Relaxed structures: Sc2ZrCo3

Films of Sc2ZrCo3 were cut with (110) or (101) faces. Each has the bulk's composition, and bare surfaces. Indices refer to the conventional cell of the ordered crystal (P4/mmm). On the cubic axes of the simpler crystal in which Sc and Zr aren't told apart, (110) is of the type {110} and (101) is of the type {310}. The in-plane lattice was held at the bulk's, and all atoms relaxed.

The (110) surface of Sc2ZrCo3 (P4/mmm), 8.8 Å film, spin-polarized, relaxed in r2SCAN:
24
Lattice="9.5036 0 0 0 4.4796 0 0 0 19.6" pbc="T T F"
Zr 0 2.24 6.426
Sc 3.181 2.24 6.46
Sc 6.323 2.24 6.46
Co 1.548 0 6.621
Co 4.752 0 6.607
Co 7.956 0 6.621
Co 1.527 2.24 8.621
Co 4.752 2.24 8.643
Co 7.976 2.24 8.621
Zr 0 0 8.68
Sc 3.195 0 8.702
Sc 6.309 0 8.702
Zr 0 2.24 10.92
Sc 3.195 2.24 10.898
Sc 6.309 2.24 10.898
Co 1.527 0 10.979
Co 4.752 0 10.957
Co 7.976 0 10.979
Co 1.548 2.24 12.979
Co 4.752 2.24 12.993
Co 7.956 2.24 12.979
Sc 3.181 0 13.14
Sc 6.323 0 13.14
Zr 0 0 13.174

The (110) surface of Sc2ZrCo3 (P4/mmm), 8.8 Å film, spin-polarized, relaxed in PBEsol:
24
Lattice="9.2709 0 0 0 4.4001 0 0 0 19.6" pbc="T T F"
Zr 0 2.2 6.437
Sc 3.093 2.2 6.476
Sc 6.178 2.2 6.476
Co 1.492 0 6.737
Co 7.779 0 6.737
Co 4.635 0 6.765
Co 1.49 2.2 8.61
Co 4.635 2.2 8.629
Co 7.781 2.2 8.61
Zr 0 0 8.702
Sc 3.115 0 8.718
Sc 6.156 0 8.718
Zr 0 2.2 10.898
Sc 3.115 2.2 10.882
Sc 6.156 2.2 10.882
Co 1.49 0 10.99
Co 4.635 0 10.971
Co 7.781 0 10.99
Co 4.635 2.2 12.835
Co 1.492 2.2 12.863
Co 7.779 2.2 12.863
Sc 3.093 0 13.124
Sc 6.178 0 13.124
Zr 0 0 13.163

The (101) surface of Sc2ZrCo3 (P4/mmm), 11.8 Å film, spin-polarized, relaxed in r2SCAN:
24
Lattice="10.0176 0 0 0 3.1675 0 0 0 23.8475" pbc="T T F"
Sc 5.746 0 6.534
Co 0.952 1.584 6.652
Zr 9.047 0 7.368
Co 4.061 1.584 7.563
Sc 2.01 0 8.424
Co 7.006 1.584 8.355
Co 9.911 1.584 9.349
Sc 4.95 0 9.488
Zr 7.977 0 10.386
Co 2.978 1.584 10.455
Sc 0.999 0 11.403
Co 6.038 1.584 11.477
Sc 3.949 0 12.444
Co 8.928 1.584 12.37
Co 1.97 1.584 13.392
Zr 6.988 0 13.462
Sc 10.015 0 14.359
Co 5.054 1.584 14.499
Sc 2.938 0 15.424
Co 7.96 1.584 15.493
Co 0.887 1.584 16.285
Zr 5.918 0 16.48
Co 3.996 1.584 17.196
Sc 9.22 0 17.313

The (101) surface of Sc2ZrCo3 (P4/mmm), 11.8 Å film, spin-polarized, relaxed in PBEsol:
24
Lattice="9.7791 0 0 0 3.1114 0 0 0 23.8475" pbc="T T F"
Sc 5.469 0 6.651
Co 0.798 1.556 6.826
Zr 8.754 0 7.37
Co 3.98 1.556 7.757
Sc 1.973 0 8.431
Co 6.802 1.556 8.41
Co 9.665 1.556 9.371
Sc 4.836 0 9.595
Zr 7.789 0 10.386
Co 2.905 1.556 10.5
Sc 0.986 0 11.362
Co 5.898 1.556 11.544
Co 8.711 1.556 12.303
Sc 3.844 0 12.486
Co 1.925 1.556 13.348
Zr 6.82 0 13.462
Sc 9.773 0 14.253
Co 4.944 1.556 14.477
Sc 2.858 0 15.417
Co 7.807 1.556 15.438
Co 0.85 1.556 16.091
Zr 5.855 0 16.478
Co 4.032 1.556 17.022
Sc 9.141 0 17.196
